Relaxed structures: In7P3AsSb3

In In7P3AsSb3, every In atom was replaced by Al or Ga. Each began in the structure of In7P3AsSb3, and the atoms and the lattice relaxed within its symmetry.

In7P3AsSb3 (Imm2), unstable to distortion according to a learned potential, relaxed in PBEsol (VASP):
{"group": "Imm2", "cell": {"a": 3.977, "b": 5.704, "c": 29.233}, "sites": [["As", "2b", 0, 0.5, 0.5636], ["In", "2a", 0, 0, 0.1289], ["In", "2a", 0, 0, 0.2829], ["In", "2a", 0, 0, 0.4343], ["In", "2a", 0, 0, 0.5905], ["In", "2a", 0, 0, 0.7229], ["In", "2a", 0, 0, 0.8537], ["In", "2a", 0, 0, 0.9857], ["P", "2b", 0, 0.5, 0.1499], ["P", "2b", 0, 0.5, 0.2869], ["P", "2b", 0, 0.5, 0.4241], ["Sb", "2b", 0, 0.5, 0.0114], ["Sb", "2b", 0, 0.5, 0.7062], ["Sb", "2b", 0, 0.5, 0.8591]]}

Ga7P3AsSb3 (Imm2), held on the lattice of In7P3AsSb3, relaxed in PBEsol (VASP) (doubtful: the cells may differ in a second way, such as a distortion that only some of them made, so their differences needn't come from the stated change):
{"group": "Imm2", "cell": {"a": 3.977, "b": 5.704, "c": 29.234}, "sites": [["As", "2b", 0, 0.5, 0.5871], ["Ga", "2a", 0, 0, 0.1398], ["Ga", "2a", 0, 0, 0.2877], ["Ga", "2a", 0, 0, 0.435], ["Ga", "2a", 0, 0, 0.5886], ["Ga", "2a", 0, 0, 0.7037], ["Ga", "2a", 0, 0, 0.8269], ["Ga", "2a", 0, 0, 0.9838], ["P", "2b", 0, 0.5, 0.1438], ["P", "2b", 0, 0.5, 0.2778], ["P", "2b", 0, 0.5, 0.4388], ["Sb", "2b", 0, 0.5, 0.0096], ["Sb", "2b", 0, 0.5, 0.7168], ["Sb", "2b", 0, 0.5, 0.8605]]}
